Relaxed structures: Y5PtS4

One point defect at a time was put into Y5PtS4: Pt-on-Y antisite (next to 6 S); Y vacancy (next to 1 Pt and 5 S). The perfect cell has 30 atoms. Its lattice was held, and the atoms relaxed.

Y5PtS4 (I4/mmm), relaxed in PBEsol:
{"group": "I4/mmm", "cell": {"a": 3.901, "c": 27.749}, "sites": [["Pt", "2b", 0, 0, 0.5], ["S", "4e", 0, 0, 0.1031], ["S", "4e", 0, 0, 0.3002], ["Y", "2a", 0, 0, 0], ["Y", "4e", 0, 0, 0.2019], ["Y", "4e", 0, 0, 0.3976]]}

Y5PtS4 (I4/mmm), relaxed in r2SCAN:
{"group": "I4/mmm", "cell": {"a": 3.939, "c": 28.354}, "sites": [["Pt", "2b", 0, 0, 0.5], ["S", "4e", 0, 0, 0.1051], ["S", "4e", 0, 0, 0.3008], ["Y", "2a", 0, 0, 0], ["Y", "4e", 0, 0, 0.2029], ["Y", "4e", 0, 0, 0.3989]]}

A neutral Pt-on-Y antisite (next to 6 S) in Y5PtS4 (I4/mmm), 30-atom cell, relaxed in PBEsol:
30
Lattice="3.9007 3.9007 0 7.8013 -3.9007 0 -1.9503 -1.9503 -13.8746" pbc="T T T"
Y 3.981 -3.922 -11.062
S 2.041 1.976 -11.072
S 2.014 -1.935 -11.04
S 5.902 -1.938 -11.047
Y 0.081 0.038 -11.02
Y 3.944 0.038 -11.046
S -0.111 -0.21 -8.358
S 7.824 0.088 -8.377
Y 5.873 -1.972 -8.314
Y 1.962 -1.907 -8.289
S 3.973 -0.003 -8.345
Pt 8.605 -2.055 -7.742
S 5.832 -1.974 -5.552
S 1.99 -1.94 -5.569
Y 0.035 -0.002 -5.625
Y 3.946 0.009 -5.618
Y 7.816 -0.03 -5.622
S 2.036 1.956 -5.594
Y 5.89 -1.96 -2.86
S 0.034 0.002 -2.882
S 3.934 0.006 -2.873
S 7.833 -0.003 -2.883
Y 1.981 1.954 -2.871
Y 5.884 1.959 -2.868
Pt 5.888 -1.944 -0.024
Y 0.056 0.012 0.001
Y 3.953 0.015 -0.013
Y 7.84 0.004 -0.023
Pt 1.999 1.967 -0.027
Pt 5.908 1.96 -0.025

A neutral Pt-on-Y antisite (next to 6 S) in Y5PtS4 (I4/mmm), 30-atom cell, relaxed in r2SCAN:
30
Lattice="3.9394 3.9394 0 7.8788 -3.9394 0 -1.9697 -1.9697 -14.177" pbc="T T T"
Y -1.919 -1.967 -14.163
Y 4.023 -3.959 -11.341
Y 0.066 0.016 -11.301
Y 3.971 0.036 -11.315
S 2.041 1.98 -11.313
S 2.027 -1.963 -11.245
S 5.965 -1.955 -11.245
S -0.053 -0.173 -8.56
S 7.908 0.115 -8.583
Y 5.959 -1.993 -8.486
Y 1.98 -1.934 -8.464
S 4.025 -0.026 -8.536
Pt 8.67 -2.029 -7.85
Y 0.042 0.006 -5.776
Y 3.983 0.011 -5.767
Y 7.883 -0.034 -5.763
S 2.005 -1.957 -5.687
S 5.876 -1.999 -5.654
S 2.063 1.979 -5.649
S 0.038 0.004 -3
S 3.972 0.003 -2.99
S 7.909 -0.007 -2.995
Y 5.944 -1.98 -2.881
Y 2.007 1.974 -2.875
Y 5.944 1.973 -2.899
Pt 5.951 -1.962 -0.03
Y 3.989 0.004 -0.009
Y 7.917 0.011 -0.018
Pt 2.011 1.978 -0.027
Pt 5.96 1.971 -0.03

A neutral Y vacancy (next to 1 Pt and 5 S) in Y5PtS4 (I4/mmm), 30-atom cell, relaxed in PBEsol:
29
Lattice="3.9007 3.9007 0 7.8013 -3.9007 0 -1.9503 -1.9503 -13.8746" pbc="T T T"
Pt 3.903 -3.903 -13.859
Pt 3.898 0.002 -13.859
Pt 0 0 -13.822
Y 0 0 -11.08
S 1.95 1.95 -11.079
Y 3.903 -3.903 -11.009
S 5.852 -1.952 -11.033
S 1.949 -1.949 -11.033
Y 3.898 0.002 -11.009
Y 5.86 -1.96 -8.28
Y 1.941 -1.941 -8.28
S 0 0 -8.307
S 3.9 0.001 -8.309
S 7.802 -0.001 -8.309
Y 1.95 1.95 -8.321
Y 3.885 0.016 -5.568
Y 7.817 -0.016 -5.568
S 1.95 1.95 -5.572
S 1.95 -1.95 -5.533
S 5.851 -1.95 -5.533
Y 0 0 -5.539
S 0 0 -2.85
S 3.943 -0.042 -2.853
S 7.759 0.042 -2.853
Y 5.905 -2.004 -2.825
Y 5.797 2.004 -2.825
Y 0 0 -0.115
Y 3.91 -0.009 -0.036
Y 7.792 0.009 -0.036

A neutral Y vacancy (next to 1 Pt and 5 S) in Y5PtS4 (I4/mmm), 30-atom cell, relaxed in r2SCAN:
29
Lattice="3.9394 3.9394 0 7.8788 -3.9394 0 -1.9697 -1.9697 -14.177" pbc="T T T"
Pt 3.948 -3.948 -14.167
Pt 3.931 0.009 -14.167
Pt 0 0 -14.065
Y 3.937 -3.937 -11.294
Y 0 0 -11.349
Y 3.941 -0.002 -11.294
S 1.97 1.97 -11.269
S 1.965 -1.965 -11.216
S 5.914 -1.974 -11.216
S 0 0 -8.486
S 3.939 0.001 -8.503
S 7.879 -0.001 -8.503
Y 1.97 1.97 -8.491
Y 1.96 -1.96 -8.436
Y 5.918 -1.979 -8.436
Y 0 0 -5.655
Y 3.924 0.015 -5.696
Y 7.894 -0.015 -5.696
S 1.97 1.97 -5.726
S 1.969 -1.969 -5.644
S 5.91 -1.971 -5.644
Y 5.97 -2.03 -2.864
S 3.993 -0.053 -2.949
S 0 0 -2.938
S 7.825 0.053 -2.949
Y 5.848 2.03 -2.864
Y 0 0 -0.145
Y 3.961 -0.021 -0.054
Y 7.857 0.021 -0.054
